Orthorhombic Fe2B3 from first principles

This crystal was built from Cr2B3 (Cmcm) by replacing Cr by Fe.

Structure relaxed by r2SCAN in our DFT code. Relaxed separately: the hybrid HSE06 (our DFT code) and PBEsol (our DFT code).

Computing times, on virtual CPUs of a shared AMD EPYC server
Method | k-points | One run
r2SCAN (our DFT code) | 11×11×11 | 2.8 min on 1 CPU
PBEsol (our DFT code) | 11×11×11 | 1.8 min on 1 CPU
SCAN+rVV10 (VASP) | 11×11×11 | not given
r2SCAN+rVV10 (our DFT code) | 11×11×11 | 1.7 min on 1 CPU
HSE06 (our DFT code) | 10×10×10 | 2.5 min on 16 CPUs
RPA@PBEsol (VASP) | n/a | not given
PBEsol+DMFT (w2dynamics) | 12×12×12 | not given
One run is the wall time to compute the 10-atom cell from scratch, at fixed geometry with those k-points, plus any analysis of its bands, orbitals and charges, which differs between methods. The RPA's time for a cell covers about twenty starts of its program, on the primitive cell and several k-meshes, which count as one run. DMFT's k-points and times are for primitive cells, which can have fewer atoms, and one run covers its bands and all the iterations of its loop.

r2SCAN tends to overstate a metal's moments. HSE06 tends to make a metal's bands too wide and its moments too large, so a GGA is often nearer to measurement. The density of states is a broadened average over interpolated bands, and can be 20% or more from the value at the Fermi level itself. Bulk Fe2B3 was computed with parallel spins. At its relaxed geometry under PBEsol, the lower of two antiparallel starts ends within 15 meV per magnetic atom, so the true order is left open. That test may not hold for r2SCAN, which finds much larger moments.

data_Fe2B3
_symmetry_space_group_name_H-M 'Cmcm'
_symmetry_Int_Tables_number 63
_cell_length_a 2.959
_cell_length_b 17.816
_cell_length_c 2.955
_cell_angle_alpha 90
_cell_angle_beta 90
_cell_angle_gamma 90
loop_
_atom_site_label
_atom_site_fract_x
_atom_site_fract_y
_atom_site_fract_z
B1 0 0.6201 0.25
B2 0 0.5245 0.25
B3 0 0.3244 0.25
Fe1 0 0.0735 0.75
Fe2 0 0.2039 0.25

Formation energy (eV/atom): r2SCAN gives −0.092, PBEsol gives −0.269
Spin moment per atom (μB): r2SCAN gives 0.82, HSE06 gives 1.28, PBEsol gives 0.42
Volume per atom (Å³): r2SCAN gives 7.79, PBEsol gives 7.39
Bulk modulus (GPa): r2SCAN gives 180, PBEsol gives 288
Density of states at E_F (states/eV per atom): r2SCAN gives 0.47, HSE06 gives 0.21, PBEsol gives 0.67
Shear modulus (GPa): r2SCAN gives 117, PBEsol gives 130

It has no band gap in r2SCAN, and the states at the Fermi level are mainly Fe d. It has none in HSE06 either. Dynamical mean-field theory (PBEsol+DMFT in w2dynamics; U = 6.6 eV and J = 0.82 eV on Fe d) describes the paramagnet at 600 K. Such results depend on U and J. The paramagnet is a metal whose quasiparticles are damped, so its mass enhancement is rough. It has a mass enhancement of 2.3 and unscreened d moments of up to 0.9 μB.

At 0 K, PBEsol finds no imaginary vibration at the zone centre, though the machine-learned potential MACE-MPA-0 finds it unstable, with imaginary vibration at the zone centre (down to 40i cm⁻¹). The RPA's numerical error is about 5 meV per atom in a crystal with a clear gap and 15 in one without (40 in a magnetic metal), or at times three times that, so it doesn't resolve smaller differences. Its formation energies count from magnetic elements whose own energies can be 0.1 to 0.2 eV per atom off. In RPA@PBEsol (VASP), at the r2SCAN geometry and so with some strain energy, this crystal's formation energy from the elements is −0.119 eV/atom.